Relaxed structures: Sr4Te3

In Sr4Te3, a fraction x of the Te atoms was replaced by Se. Every composition used one cell of 14 atoms with 6 of these sites, and the atoms and the lattice relaxed.

Sr4Te3 (C2/m), relaxed in r2SCAN:
{"group": "C2/m", "cell": {"a": 8.094, "b": 4.678, "c": 15.557, "beta": 99.99}, "sites": [["Sr", "4i", 0.1242, 0.5, 0.8727], ["Sr", "4i", 0.1284, 0, 0.3843], ["Te", "2a", 0, 0, 0], ["Te", "4i", 0.2478, 0, 0.7439]]}

Sr4Te3 (C2/m), relaxed in PBEsol:
{"group": "C2/m", "cell": {"a": 7.962, "b": 4.605, "c": 15.316, "beta": 99.94}, "sites": [["Sr", "4i", 0.1243, 0.5, 0.8731], ["Sr", "4i", 0.1284, 0, 0.3843], ["Te", "2a", 0, 0, 0], ["Te", "4i", 0.2477, 0, 0.7433]]}

Sr8Te5Se (C2/m), relaxed in PBEsol:
{"group": "C2/m", "cell": {"a": 30.021, "b": 4.559, "c": 7.897, "beta": 95.04}, "sites": [["Se", "2a", 0, 0, 0], ["Sr", "4i", 0.0596, 0.5, 0.1772], ["Sr", "4i", 0.0617, 0, 0.6972], ["Sr", "4i", 0.1908, 0.5, 0.5592], ["Sr", "4i", 0.1923, 0, 0.069], ["Te", "2d", 0, 0.5, 0.5], ["Te", "4i", 0.1253, 0, 0.3742], ["Te", "4i", 0.1282, 0.5, 0.8775]]}

Sr8Te3Se3 (C2/m), relaxed in PBEsol:
{"group": "C2/m", "cell": {"a": 29.357, "b": 4.476, "c": 7.803, "beta": 95.06}, "sites": [["Se", "2d", 0, 0.5, 0.5], ["Se", "4i", 0.1251, 0.5, 0.8734], ["Sr", "4i", 0.0622, 0, 0.6828], ["Sr", "4i", 0.0639, 0.5, 0.1928], ["Sr", "4i", 0.1872, 0, 0.0422], ["Sr", "4i", 0.1933, 0.5, 0.5887], ["Te", "2a", 0, 0, 0], ["Te", "4i", 0.1309, 0, 0.3797]]}

Sr8TeSe5 (C2/m), relaxed in PBEsol:
{"group": "C2/m", "cell": {"a": 28.96, "b": 4.393, "c": 7.611, "beta": 95.07}, "sites": [["Se", "2a", 0, 0, 0], ["Se", "4i", 0.1268, 0, 0.3743], ["Se", "4i", 0.129, 0.5, 0.8781], ["Sr", "4i", 0.0639, 0.5, 0.1789], ["Sr", "4i", 0.0663, 0, 0.698], ["Sr", "4i", 0.1882, 0.5, 0.5594], ["Sr", "4i", 0.1896, 0, 0.0672], ["Te", "2d", 0, 0.5, 0.5]]}

Sr4Se3 (C2/m), relaxed in r2SCAN:
{"group": "C2/m", "cell": {"a": 7.633, "b": 4.412, "c": 14.712, "beta": 99.95}, "sites": [["Se", "2a", 0, 0, 0], ["Se", "4i", 0.2494, 0, 0.7484], ["Sr", "4i", 0.125, 0.5, 0.8751], ["Sr", "4i", 0.1259, 0, 0.3771]]}

Sr4Se3 (C2/m), relaxed in PBEsol:
{"group": "C2/m", "cell": {"a": 7.529, "b": 4.352, "c": 14.511, "beta": 99.92}, "sites": [["Se", "2a", 0, 0, 0], ["Se", "4i", 0.2493, 0, 0.7476], ["Sr", "4i", 0.1252, 0.5, 0.8755], ["Sr", "4i", 0.1255, 0, 0.3764]]}
